Relaxed structures: HfTiSi4

In HfTiSi4, every Hf atom was replaced by V or Zr. Each began in the structure of HfTiSi4, and the atoms and the lattice relaxed within its symmetry.

HfTiSi4 (F222), relaxed in optB88-vdW (VASP):
{"group": "F222", "cell": {"a": 4.966, "b": 8.535, "c": 8.762}, "sites": [["Hf", "4d", 0.25, 0.25, 0.75], ["Si", "8f", 0, 0.1571, 0], ["Si", "8i", 0.25, 0.089, 0.25], ["Ti", "4b", 0, 0, 0.5]]}

VTiSi4 (F222), relaxed in optB88-vdW (VASP):
{"group": "F222", "cell": {"a": 4.714, "b": 8.188, "c": 8.465}, "sites": [["Si", "8f", 0, 0.1609, 0], ["Si", "8i", 0.25, 0.0873, 0.25], ["Ti", "4b", 0, 0, 0.5], ["V", "4d", 0.25, 0.25, 0.75]]}

ZrTiSi4 (F222), relaxed in optB88-vdW (VASP):
{"group": "F222", "cell": {"a": 4.998, "b": 8.58, "c": 8.805}, "sites": [["Si", "8f", 0, 0.1564, 0], ["Si", "8i", 0.25, 0.0893, 0.25], ["Ti", "4b", 0, 0, 0.5], ["Zr", "4d", 0.25, 0.25, 0.75]]}

VTiSi4 (F222), held on the lattice of HfTiSi4, relaxed in PBEsol (our DFT code):
{"group": "F222", "cell": {"a": 4.891, "b": 8.376, "c": 8.683}, "sites": [["Si", "8f", 0, 0.1605, 0], ["Si", "8i", 0.25, 0.0869, 0.25], ["Ti", "4b", 0, 0, 0.5], ["V", "4d", 0.25, 0.25, 0.75]]}

VTiSi4 (F222), held on the lattice of HfTiSi4, relaxed in optB88-vdW (VASP):
{"group": "F222", "cell": {"a": 4.966, "b": 8.535, "c": 8.762}, "sites": [["Si", "8f", 0, 0.1597, 0], ["Si", "8i", 0.25, 0.0875, 0.25], ["Ti", "4b", 0, 0, 0.5], ["V", "4d", 0.25, 0.25, 0.75]]}

VTiSi4 (F222), held on the lattice of HfTiSi4, relaxed in r2SCAN (our DFT code):
{"group": "F222", "cell": {"a": 4.915, "b": 8.441, "c": 8.704}, "sites": [["Si", "8f", 0, 0.1582, 0], ["Si", "8i", 0.25, 0.0891, 0.25], ["Ti", "4b", 0, 0, 0.5], ["V", "4d", 0.25, 0.25, 0.75]]}

VTiSi4 (F222), held on the lattice of HfTiSi4, relaxed in PBE (SIESTA):
{"group": "F222", "cell": {"a": 4.947, "b": 8.471, "c": 8.779}, "sites": [["Si", "8f", 0, 0.1595, 0], ["Si", "8i", 0.25, 0.0881, 0.25], ["Ti", "4b", 0, 0, 0.5], ["V", "4d", 0.25, 0.25, 0.75]]}
